Crystal record: WFeCo2P2 (Pmn21)

The starting structure is that of CoWP (Pnma), with 1/2 of the W replaced by Fe in one ordered arrangement.

We optimised the atoms and lattice with plane-wave PBEsol in Quantum ESPRESSO, keeping the symmetry. For comparison we relaxed it with the machine-learned potential MACE-MPA-0.

Computing times, on virtual CPUs of a shared server
Method | k-points | One run
PBEsol (Quantum ESPRESSO) | 8×5×5 | 3.8 min on 16 CPUs
MACE-MPA-0 | n/a | under 1 s on 1 CPU
One run is the wall time to compute the 12-atom cell from scratch, at fixed geometry with those k-points, plus any analysis of its bands, orbitals and charges, which differs between methods.

The density of states is a broadened average over interpolated bands, and can be 20% or more from the value at the Fermi level itself. The formation energy's elemental references include orthorhombic P. The spins were started parallel, and another order may lie lower.

data_WFeCo2P2
_symmetry_space_group_name_H-M 'Pmn21'
_symmetry_Int_Tables_number 31
_cell_length_a 3.607
_cell_length_b 5.683
_cell_length_c 6.577
_cell_angle_alpha 90
_cell_angle_beta 90
_cell_angle_gamma 90
loop_
_atom_site_label
_atom_site_fract_x
_atom_site_fract_y
_atom_site_fract_z
P1 0 0.493 0.3758
P2 0 0.9802 0.1194
Fe1 0 0.2134 0.8351
Co1 0 0.1074 0.436
Co2 0 0.6072 0.063
W1 0 0.7243 0.6708

At 0 K, MACE-MPA-0 finds no imaginary vibration in a supercell of 24 atoms.

Property | Method and value
Formation energy (eV/atom) | PBEsol gives −0.552, MACE-MPA-0 gives −0.486
Spin moment per atom (μB) | PBEsol gives 0.38
Volume per atom (Å³) | PBEsol gives 11.23, MACE-MPA-0 gives 11.43
Bulk modulus (GPa) | MACE-MPA-0 gives 209
Density of states within 0.4 eV of E_F (states/eV per atom) | PBEsol gives 0.76

It has no band gap in PBEsol, and the states at the Fermi level are mainly Co d and Fe d.